Computed properties of Pb2AuTaO6 (Fm-3m)

Pb2AuTaO6 was derived from Pb2TlTaO6 (Fm-3m; itself made from ScPb2TaO6 by substitution) by replacing Tl by Sc, then replacing Sc by Au.

Method
The geometry is from PBE (VASP, 520 eV cutoff) under symmetry constraints. Values from the machine-learned potential SevenNet-l3i5 follow a separate relaxation.

Computing times, on virtual CPUs of a shared server
Method | k-points | One run
PBE (VASP) | 6×6×6 | 2.5 min on 1 CPU
r2SCAN (VASP) | 6×6×6 | 8 min on 1 CPU
SevenNet-l3i5 | n/a | under 1 s on 1 CPU
One run is the wall time to compute the 10-atom cell from scratch, at fixed geometry with those k-points, plus any analysis of its bands, orbitals and charges, which differs between methods.

A machine-learned potential finds that this structure, once disturbed, distorts and gains at least 173 meV per atom. The density of states is a broadened average over interpolated bands, and can be 20% or more from the value at the Fermi level itself.

Structure
The crystal is cubic (Fm-3m). Its primitive cell in fractional coordinates:
a, b, c = 5.867, 5.867, 5.867 Å; α, β, γ = 60°, 60°, 60°
O 0.2608 0.2608 0.7392
O 0.7392 0.7392 0.2608
O 0.7392 0.2608 0.7392
O 0.2608 0.7392 0.2608
O 0.2608 0.7392 0.7392
O 0.7392 0.2608 0.2608
Ta 0.5 0.5 0.5
Au 0 0 0
Pb 0.25 0.25 0.25
Pb 0.75 0.75 0.75

Properties
Property | PBE | SevenNet-l3i5
Formation energy (eV/atom) | −1.288 | −1.270
Volume per atom (Å³) | 14.28 | 14.38
Density of states at E_F (states/eV per atom) | 0.26 | n/a

It has no band gap in PBE, and the states at the Fermi level are mainly Au d and O p.

Stability
At 0 K, SevenNet-l3i5 finds it unstable, with imaginary vibration at the zone centre (down to 190i cm⁻¹).